Relaxed structures: Sr4PdPb

A uniaxial stress strained Sr4PdPb along [010]. Positive strain is tensile. Indices refer to the conventional cell of the ordered crystal (Pmn21). The atoms and the rest of the lattice relaxed, so that the only stress is the imposed one.

Sr4PdPb (Pmn21), -1.2% uniaxial strain along [010], relaxed in PBE:
{"group": "Pmn2_1", "cell": {"a": 5.365, "b": 8.224, "c": 10.089}, "sites": [["Pb", "2a", 0, 0.4853, 0.6127], ["Pd", "2a", 0, 0.0214, 0.9029], ["Sr", "2a", 0, 0.0731, 0.5796], ["Sr", "2a", 0, 0.2394, 0.1565], ["Sr", "2a", 0, 0.6469, 0.9235], ["Sr", "2a", 0, 0.7333, 0.3247]]}

Sr4PdPb (Pmn21), -2.4% uniaxial strain along [010], relaxed in PBE:
{"group": "Pmn2_1", "cell": {"a": 5.388, "b": 8.124, "c": 10.121}, "sites": [["Pb", "2a", 0, 0.488, 0.6121], ["Pd", "2a", 0, 0.0223, 0.9028], ["Sr", "2a", 0, 0.0725, 0.5799], ["Sr", "2a", 0, 0.2385, 0.1578], ["Sr", "2a", 0, 0.646, 0.9237], ["Sr", "2a", 0, 0.7339, 0.3238]]}

Sr4PdPb (Pmn21), -3.6% uniaxial strain along [010], relaxed in PBE:
{"group": "Pmn2_1", "cell": {"a": 5.411, "b": 8.024, "c": 10.153}, "sites": [["Pb", "2a", 0, 0.4911, 0.6115], ["Pd", "2a", 0, 0.0232, 0.9025], ["Sr", "2a", 0, 0.0719, 0.5799], ["Sr", "2a", 0, 0.2372, 0.1593], ["Sr", "2a", 0, 0.6446, 0.9241], ["Sr", "2a", 0, 0.7343, 0.3227]]}

Sr4PdPb (Pmn21), -3.6% uniaxial strain along [010], other dimensions held, relaxed in PBE:
{"group": "Pmn2_1", "cell": {"a": 5.344, "b": 8.024, "c": 10.056}, "sites": [["Pb", "2a", 0, 0.4905, 0.6123], ["Pd", "2a", 0, 0.0213, 0.9007], ["Sr", "2a", 0, 0.0727, 0.5783], ["Sr", "2a", 0, 0.2348, 0.1615], ["Sr", "2a", 0, 0.6425, 0.9247], ["Sr", "2a", 0, 0.7332, 0.3225]]}
